CuPdAu7 (P312)

CuPdAu7 was derived from Pd2Au7 (P-31m) by replacing 50% of the Pd by Cu in an ordered pattern.

The geometry is from r2SCAN (VASP, 500 eV cutoff) under symmetry constraints. Single-point runs followed with the hybrid HSE06 (VASP). Values from the machine-learned potential PET-OMAD-S and rMS-RPBEl (VASP) follow a separate relaxation.

Computing times, on virtual CPUs of a shared Intel Xeon server
Method | k-points | One run
r2SCAN (VASP) | 7×7×5 | not given
r2SCAN (GPAW) | 7×7×5 | 1.9 min on 8 CPUs
revTPSS (VASP) | 7×7×5 | not given
rMS-RPBEl (VASP) | 7×7×5 | not given
HSE06 (VASP) | 8×8×6 | not given
PET-OMAD-S | n/a | under 1 s on 1 CPU
One run is the wall time to compute the 9-atom cell from scratch, at fixed geometry with those k-points, plus any analysis of its bands, orbitals and charges, which differs between methods. HSE06 (VASP) takes its exact exchange from every second k-point along each axis.

HSE06 tends to make a metal's bands too wide and its moments too large, so a GGA is often nearer to measurement. rMS-RPBEl is a regularised meta-GGA “made simple”, meant for molecules on metals. The density of states is a broadened average over interpolated bands, and can be 20% or more from the value at the Fermi level itself.

Property | Method and value
Formation energy (eV/atom) | r2SCAN gives −0.041, PET-OMAD-S gives −0.035, rMS-RPBEl gives −0.045
Volume per atom (Å³) | r2SCAN gives 16.70, PET-OMAD-S gives 16.11, rMS-RPBEl gives 16.32
Bulk modulus (GPa) | PET-OMAD-S gives 166
Density of states within 0.4 eV of E_F (states/eV per atom) | r2SCAN gives 0.30, HSE06 gives 0.24, rMS-RPBEl gives 0.32

It has no band gap in r2SCAN. It has none in HSE06 either.

At 0 K, PET-OMAD-S finds no imaginary vibration in a supercell of 72 atoms. Its r2SCAN energy of mixing from Pd2Au7 and Cu2Au7 in the P-31m structure is −6 meV/atom.

data_CuPdAu7
_symmetry_space_group_name_H-M 'P312'
_symmetry_Int_Tables_number 149
_cell_length_a 4.99
_cell_length_b 4.99
_cell_length_c 6.968
_cell_angle_alpha 90
_cell_angle_beta 90
_cell_angle_gamma 120
loop_
_atom_site_label
_atom_site_fract_x
_atom_site_fract_y
_atom_site_fract_z
Cu1 0.3333 0.6667 0
Pd1 0.6667 0.3333 0
Au1 0 0 0
Au2 0.0031 0.3391 0.3258